Relaxed structures: MoNbS4

The Mo and Nb atoms of MoNbS4 were arranged in different patterns on the sites that they share. All patterns used one cell of 12 atoms with 4 of these sites, and the atoms and the lattice relaxed.

MoNbS4 (Pmma), relaxed in r2SCAN+D3(BJ):
{"group": "Pmma", "cell": {"a": 12.165, "b": 3.261, "c": 5.657}, "sites": [["Mo", "2e", 0.25, 0, 0.3358], ["Nb", "2f", 0.25, 0.5, 0.8278], ["S", "4i", 0.122, 0, 0.6614], ["S", "4j", 0.1248, 0.5, 0.1711]]}

MoNbS4 (Pmma), relaxed in rVV10:
{"group": "Pmma", "cell": {"a": 12.254, "b": 3.303, "c": 5.729}, "sites": [["Mo", "2e", 0.25, 0, 0.3353], ["Nb", "2f", 0.25, 0.5, 0.829], ["S", "4i", 0.1211, 0, 0.6617], ["S", "4j", 0.1236, 0.5, 0.171]]}

MoNbS4 (Amm2), relaxed in r2SCAN+D3(BJ):
{"group": "Amm2", "cell": {"a": 12.23, "b": 3.252, "c": 5.633}, "sites": [["Mo", "2a", 0, 0, 0.0889], ["Nb", "2b", 0.5, 0, 0.4236], ["S", "4c", 0.1247, 0, 0.4222], ["S", "4c", 0.371, 0, 0.0898]]}

MoNbS4 (Amm2), relaxed in rVV10:
{"group": "Amm2", "cell": {"a": 12.314, "b": 3.296, "c": 5.709}, "sites": [["Mo", "2a", 0, 0, 0.9109], ["Nb", "2b", 0.5, 0, 0.5766], ["S", "4c", 0.1258, 0, 0.5776], ["S", "4c", 0.3702, 0, 0.9103]]}
